Relaxed structures: TiNb2Mo2N5

The amount of V in TiNb2Mo2N5 was varied, by putting it in place of one Mo atom (site 1 of 2) in cells of 30 and 20 atoms. In each cell the atoms and the lattice relaxed.

V substituting for Mo (site 1 of 2) in TiNb2Mo2N5 (P3m1), 16.7% V, relaxed in PBE (VASP):
{"group": "P31m", "cell": {"a": 5.034, "c": 14.086}, "sites": [["Mo", "1a", 0, 0, 0.8025], ["Mo", "2b", "1/3", "2/3", 0.3995], ["Mo", "2b", "1/3", "2/3", 0.8026], ["N", "3c", 0, 0.3296, 0.3041], ["N", "3c", 0, 0.3296, 0.497], ["N", "3c", 0, 0.3333, 0.702], ["N", "3c", 0, 0.3333, 0.0985], ["N", "3c", 0, 0.3334, 0.8987], ["Nb", "1a", 0, 0, 0.199], ["Nb", "1a", 0, 0, 0.599], ["Nb", "2b", "1/3", "2/3", 0.1981], ["Nb", "2b", "1/3", "2/3", 0.5999], ["Ti", "1a", 0, 0, 0.9997], ["Ti", "2b", "1/3", "2/3", 0.9996], ["V", "1a", 0, 0, 0.3994]]}

V substituting for Mo (site 1 of 2) in TiNb2Mo2N5 (P3m1), 25% V, relaxed in PBE (VASP):
20
Lattice="1.4519 -2.5148 0 -2.9039 0 0 0 0 -28.1107" pbc="T T T"
N 0 -1.677 -26.766
Nb 0 0 -25.362
N 0 -1.677 -23.869
Mo 0 0 -22.495
N 0 -1.677 -21.086
Nb 0 0 -19.641
N 0 -1.677 -18.199
Mo 0 0 -16.779
N 0 -1.677 -15.424
Ti 0 0 -13.997
N 0 -1.677 -12.625
Nb 0 0 -11.203
N 0 -1.677 -9.736
V 0 0 -8.448
N 0 -1.677 -7.13
Nb 0 0 -5.699
N 0 -1.677 -4.23
Mo 0 0 -2.832
N 0 -1.677 -1.476
Ti 0 0 -0.054

V substituting for Mo (site 1 of 2) in TiNb2Mo2N5 (P3m1), 25% V, relaxed in r2SCAN (GPAW):
20
Lattice="1.4467 -2.5058 0 -2.8934 0 0 0 0 -28.0286" pbc="T T T"
N 0 -1.671 -26.678
Nb 0 0 -25.285
N 0 -1.671 -23.791
Mo 0 0 -22.427
N 0 -1.671 -21.025
Nb 0 0 -19.585
N 0 -1.671 -18.152
Mo 0 0 -16.733
N 0 -1.671 -15.392
Ti 0 0 -13.959
N 0 -1.671 -12.588
Nb 0 0 -11.173
N 0 -1.671 -9.707
V 0 0 -8.424
N 0 -1.671 -7.104
Nb 0 0 -5.682
N 0 -1.671 -4.215
Mo 0 0 -2.822
N 0 -1.671 -1.478
Ti 0 0 -0.052
